Relaxed structures: RuO2

In RuO2, every O atom was replaced by S or Se. Each began in the structure of RuO2, and the atoms and the lattice relaxed within its symmetry.

RuS2 (P42/mnm), unstable to distortion according to a learned potential, relaxed in PBE (VASP):
{"group": "P4_2/mnm", "cell": {"a": 5.355, "c": 3.663}, "sites": [["Ru", "2a", 0, 0, 0], ["S", "4f", 0.192, 0.808, 0.5]]}

RuS2 (P42/mnm), unstable to distortion according to a learned potential, relaxed in r2SCAN+D3(BJ) (our DFT code):
{"group": "P4_2/mnm", "cell": {"a": 5.316, "c": 3.637}, "sites": [["Ru", "2a", 0, 0, 0], ["S", "4f", 0.1929, 0.8071, 0.5]]}

RuSe2 (P42/mnm), unstable to distortion according to a learned potential, relaxed in r2SCAN (our DFT code):
{"group": "P4_2/mnm", "cell": {"a": 5.636, "c": 3.835}, "sites": [["Ru", "2a", 0, 0, 0], ["Se", "4f", 0.1932, 0.8068, 0.5]]}

RuSe2 (P42/mnm), unstable to distortion according to a learned potential, relaxed in PBE (VASP):
{"group": "P4_2/mnm", "cell": {"a": 5.659, "c": 3.863}, "sites": [["Ru", "2a", 0, 0, 0], ["Se", "4f", 0.1924, 0.8076, 0.5]]}

RuSe2 (P42/mnm), unstable to distortion according to a learned potential, relaxed in r2SCAN+D3(BJ) (our DFT code):
{"group": "P4_2/mnm", "cell": {"a": 5.606, "c": 3.825}, "sites": [["Ru", "2a", 0, 0, 0], ["Se", "4f", 0.1933, 0.8067, 0.5]]}
